Relaxed structures: PtSb2

In PtSb2, every Sb atom was replaced by P, As, Sn or Pb. Each began in the structure of PtSb2, and the atoms and the lattice relaxed within its symmetry.

PtSb2 (P-3m1), relaxed in PBE+D3(BJ):
{"group": "P-3m1", "cell": {"a": 3.898, "c": 5.264}, "sites": [["Pt", "1b", 0, 0, 0.5], ["Sb", "2d", "1/3", "2/3", 0.2193]]}

PtP2 (P-3m1), unstable to distortion according to a learned potential, relaxed in PBE+D3(BJ):
{"group": "P-3m1", "cell": {"a": 3.322, "c": 4.537}, "sites": [["P", "2d", "1/3", "2/3", 0.1589], ["Pt", "1b", 0, 0, 0.5]]}

PtAs2 (P-3m1), relaxed in PBE+D3(BJ):
{"group": "P-3m1", "cell": {"a": 3.58, "c": 4.872}, "sites": [["As", "2d", "1/3", "2/3", 0.1997], ["Pt", "1b", 0, 0, 0.5]]}

PtSn2 (P-3m1), unstable to distortion according to a learned potential, relaxed in PBE+D3(BJ):
{"group": "P-3m1", "cell": {"a": 3.662, "c": 5.842}, "sites": [["Pt", "1b", 0, 0, 0.5], ["Sn", "2d", "1/3", "2/3", 0.2086]]}

PtPb2 (P-3m1), unstable to distortion according to a learned potential, relaxed in PBE+D3(BJ):
{"group": "P-3m1", "cell": {"a": 3.835, "c": 6.077}, "sites": [["Pb", "2d", "1/3", "2/3", 0.219], ["Pt", "1b", 0, 0, 0.5]]}

PtPb2 (P-3m1), held on the lattice of PtSb2, relaxed in PBE+D3(BJ):
{"group": "P-3m1", "cell": {"a": 3.898, "c": 5.264}, "sites": [["Pb", "2d", "1/3", "2/3", 0.2091], ["Pt", "1b", 0, 0, 0.5]]}
